Relaxed structures: HfPt4S4Se6

Sheets with different numbers of layers were taken from layered HfPt4S4Se6, stacked as in the bulk. Each sheet stands free in vacuum, and its atoms and in-plane lattice relaxed.

HfPt4S4Se6 (C2/m), relaxed in rVV10:
{"group": "C2/m", "cell": {"a": 21.973, "b": 3.737, "c": 8.432, "beta": 109.59}, "sites": [["Hf", "2c", 0, 0, 0.5], ["Pt", "4i", 0.0967, 0.5, 0.3145], ["Pt", "4i", 0.198, 0, 0.1037], ["S", "4i", 0.0191, 0, 0.2172], ["S", "4i", 0.0852, 0.5, 0.602], ["Se", "4i", 0.1135, 0.5, 0.0301], ["Se", "4i", 0.1804, 0, 0.391], ["Se", "4i", 0.2179, 0, 0.821]]}

A sheet of HfPt4S4Se6 (C2/m), 1 layer, relaxed in r2SCAN+D3(BJ):
15
Lattice="15.579 -0.0079 0 -0.4243 3.6191 0 0 0 15.9839" pbc="T T F"
S 3.882 2.289 6.531
S 0.977 0.115 6.598
Se 7.072 0.829 6.675
Se 13.433 1.575 6.654
Se 10.038 3.011 6.654
Hf 3.091 0.362 7.992
Pt 9.184 1.077 7.999
Pt -0.058 1.828 7.971
Pt 5.816 2.516 8.012
Pt 12.153 3.259 7.985
Se 11.299 1.325 9.329
Se 7.905 2.761 9.33
Se 14.265 3.507 9.309
S 5.206 0.61 9.386
S 1.877 2.054 9.453

A sheet of HfPt4S4Se6 (C2/m), 1 layer, relaxed in rVV10:
15
Lattice="15.8557 -0.0073 0 -0.4317 3.6819 0 0 0 15.9839" pbc="T T F"
S 3.933 2.327 6.514
S 1.013 0.119 6.576
Se 7.189 0.843 6.647
Se 13.681 1.604 6.624
Se 10.217 3.064 6.627
Hf 3.146 0.369 7.992
Pt 9.343 1.095 7.999
Pt -0.045 1.861 7.971
Pt 5.905 2.559 8.013
Pt 12.374 3.317 7.985
Se 14.528 3.57 9.337
S 5.28 0.619 9.408
Se 11.5 1.348 9.357
Se 8.035 2.808 9.36
S 1.928 2.092 9.47

A sheet of HfPt4S4Se6 (C2/m), 2 layers, relaxed in r2SCAN+D3(BJ):
30
Lattice="15.6219 -0.0064 0 -0.4251 3.6261 0 0 0 21.4667" pbc="T T F"
S 3.904 2.296 6.345
S 0.93 0.109 6.545
Se 7.091 0.831 6.599
Se 13.426 1.574 6.64
Se 10.045 3.016 6.649
Hf 3.137 0.368 7.801
Pt -0.088 1.828 7.927
Pt 5.804 2.518 7.909
Pt 9.177 1.076 7.976
Pt 12.154 3.263 7.979
S 5.177 0.607 9.264
Se 11.291 1.324 9.308
S 1.929 2.064 9.28
Se 7.866 2.76 9.275
Se 14.291 3.514 9.269
Se 1.108 0.13 12.159
S 7.222 0.847 12.202
Se 13.305 1.56 12.197
Se 4.108 2.32 12.191
S 10.045 3.016 12.187
Pt 3.222 0.378 13.491
Pt -0.179 1.817 13.488
Pt 12.062 3.252 13.54
Pt 6.171 2.561 13.558
Hf 9.262 1.086 13.666
Se 1.929 2.064 14.818
Se 14.17 3.499 14.827
Se 5.309 0.622 14.868
S 11.469 1.345 14.921
S 8.07 2.784 15.122

A sheet of HfPt4S4Se6 (C2/m), 2 layers, relaxed in rVV10:
30
Lattice="15.9417 -0.0043 0 -0.4333 3.6959 0 0 0 21.4667" pbc="T T F"
S 3.981 2.34 6.336
S 0.97 0.114 6.596
Se 7.236 0.848 6.615
Se 13.71 1.607 6.684
Se 10.257 3.076 6.687
Hf 3.235 0.379 7.808
Pt 5.913 2.567 7.948
Pt 9.361 1.098 8.034
Pt -0.074 1.865 7.994
Pt 12.407 3.328 8.05
S 5.265 0.617 9.323
S 2.013 2.109 9.312
Se 11.518 1.35 9.4
Se 8.015 2.813 9.354
Se 14.596 3.585 9.364
Se 1.136 0.133 12.067
S 7.389 0.866 12.143
Se 13.566 1.591 12.103
Se 4.205 2.366 12.113
S 10.207 3.07 12.155
Pt 3.292 0.386 13.432
Pt -0.187 1.851 13.416
Pt 6.308 2.613 13.518
Pt 12.295 3.315 13.473
Hf 9.418 1.104 13.659
Se 1.963 2.103 14.779
Se 14.452 3.568 14.783
Se 5.418 0.635 14.851
S 11.684 1.37 14.871
S 8.239 2.839 15.13
